Crystal record: W2Pt3 (I4/mmm)

This crystal was built from V2Pt3 (I4/mmm) by replacing V by W.

The geometry is from r2SCAN (VASP, 500 eV cutoff) under symmetry constraints. Single-point runs followed with RPA@r2SCAN (VASP). Values from the machine-learned potential PET-OMAD-S and BEEF-vdW (VASP) follow a separate relaxation.

Computing times, on virtual CPUs of a shared Intel Xeon server
Method | k-points | One run
r2SCAN (VASP) | 13×13×13 | 3.7 min on 2 CPUs
BEEF-vdW (VASP) | 13×13×13 | 3.1 min on 1 CPU
SCAN (VASP) | 13×13×13 | 9.1 min on 1 CPU
RPA@r2SCAN (VASP) | n/a | 2 h on 16 CPUs
PET-OMAD-S | n/a | under 1 s on 1 CPU
One run is the wall time to compute the 5-atom cell from scratch, at fixed geometry with those k-points, plus any analysis of its bands, orbitals and charges, which differs between methods. The RPA's time for a cell covers about twenty starts of its program, on the primitive cell and several k-meshes, which count as one run.

The RPA's numerical error is about 5 meV per atom in a crystal with a clear gap and 15 in one without, or at times three times that, so it doesn't resolve smaller differences. BEEF-vdW is a GGA with nonlocal correlation for dispersion forces, fitted with surface chemistry in mind. The density of states is a broadened average over interpolated bands, and can be 20% or more from the value at the Fermi level itself.

The crystal is tetragonal (I4/mmm). Its primitive cell in POSCAR format:
W2Pt3
1.0
0 -2.7464 0
-2.7464 0 0
1.3732 -1.3732 -10.1832
W Pt
2 3
Direct
0.3983 0.6017 0.2033
0.6017 0.3983 0.7967
0 0 0
0.196 0.804 0.6081
0.804 0.196 0.3919

Property | r2SCAN | RPA@r2SCAN | PET-OMAD-S | BEEF-vdW
Formation energy (eV/atom) | −0.235 | −0.239 | −0.267 | −0.198
Volume per atom (Å³) | 15.36 | n/a | 15.10 | 15.78
Bulk modulus (GPa) | n/a | n/a | 286 | n/a
Density of states at E_F (states/eV per atom) | 0.73 | n/a | n/a | 0.83

It has no band gap in r2SCAN, and the states at the Fermi level are mainly Pt d and W d.

At 0 K, PET-OMAD-S finds no imaginary vibration in a supercell of 80 atoms.